Relaxed structures: VSnS4

Sheets with different numbers of (001) layers were taken from layered VSnS4, stacked as in the bulk. Indices refer to the conventional cell of the ordered crystal (Pmn21). Each sheet stands free in vacuum, and its atoms and in-plane lattice relaxed.

VSnS4 (Pmn21), spin-polarized, relaxed in rVV10:
{"group": "Pmn2_1", "cell": {"a": 3.518, "b": 6.388, "c": 11.392}, "sites": [["S", "2a", 0, 0.0665, 0.7524], ["S", "2a", 0, 0.3988, 0.2505], ["S", "2a", 0, 0.7702, 0.9944], ["S", "2a", 0, 0.7963, 0.5031], ["Sn", "2a", 0, 0.413, 0.8921], ["V", "2a", 0, 0.0979, 0.3575]]}

VSnS4 (Pmn21), spin-polarized, relaxed in r2SCAN+rVV10:
{"group": "Pmn2_1", "cell": {"a": 3.47, "b": 6.243, "c": 11.545}, "sites": [["S", "2a", 0, 0.0742, 0.7543], ["S", "2a", 0, 0.4071, 0.2543], ["S", "2a", 0, 0.7721, 0.9925], ["S", "2a", 0, 0.7782, 0.5003], ["Sn", "2a", 0, 0.4172, 0.887], ["V", "2a", 0, 0.0914, 0.3616]]}

A sheet of VSnS4 (Pmn21), 1 layer, spin-polarized, relaxed in r2SCAN+D3(BJ):
6
Lattice="3.4628 0 0 0 6.2302 0 0 0 15.8758" pbc="T T F"
S 0 3.741 6.462
S 1.731 0.324 6.563
Sn 1.731 2.543 7.789
V 0 5.697 8.059
S 0 1.438 9.315
S 1.731 4.667 9.322

A sheet of VSnS4 (Pmn21), 1 layer, spin-polarized, relaxed in rVV10:
6
Lattice="3.514 0 0 0 6.3617 0 0 0 15.8758" pbc="T T F"
S 0 3.924 6.432
S 1.757 0.293 6.58
Sn 1.757 2.597 7.686
V 0 5.832 8.152
S 0 1.399 9.329
S 1.757 4.754 9.329

A sheet of VSnS4 (Pmn21), 1 layer, spin-polarized, relaxed in r2SCAN+rVV10:
6
Lattice="3.4625 0 0 0 6.2302 0 0 0 15.8758" pbc="T T F"
S 0 3.743 6.462
S 1.731 0.324 6.562
Sn 1.731 2.543 7.789
V 0 5.696 8.058
S 0 1.437 9.315
S 1.731 4.666 9.322

A sheet of VSnS4 (Pmn21), 2 layers, spin-polarized, relaxed in r2SCAN+D3(BJ):
12
Lattice="3.4644 0 0 0 6.2294 0 0 0 21.5694" pbc="T T F"
S 0 3.762 6.424
S 1.732 0.354 6.516
Sn 1.732 2.565 7.755
V 0 5.717 8.003
S 0 1.454 9.273
S 1.732 4.697 9.274
S 1.732 2.546 12.261
S 0 5.773 12.257
V 1.732 0.579 13.5
Sn 0 3.645 13.799
S 0 1.428 15.008
S 1.732 4.856 15.11

A sheet of VSnS4 (Pmn21), 2 layers, spin-polarized, relaxed in rVV10:
12
Lattice="3.5159 0 0 0 6.367 0 0 0 21.5694" pbc="T T F"
S 0 3.931 6.422
S 1.758 0.307 6.56
Sn 1.758 2.608 7.684
V 0 5.84 8.117
S 0 1.402 9.312
S 1.758 4.775 9.316
S 1.758 2.54 12.209
S 0 5.917 12.223
V 1.758 0.62 13.404
Sn 0 3.743 13.854
S 0 1.447 14.971
S 1.758 5.072 15.108

A sheet of VSnS4 (Pmn21), 2 layers, spin-polarized, relaxed in r2SCAN+rVV10:
12
Lattice="3.4654 0 0 0 6.2323 0 0 0 21.5694" pbc="T T F"
S 0 3.77 6.411
S 1.733 0.358 6.503
Sn 1.733 2.571 7.742
V 0 5.725 7.991
S 0 1.46 9.262
S 1.733 4.704 9.265
S 1.733 2.543 12.272
S 0 5.771 12.267
V 1.733 0.573 13.513
Sn 0 3.642 13.811
S 0 1.423 15.021
S 1.733 4.853 15.122
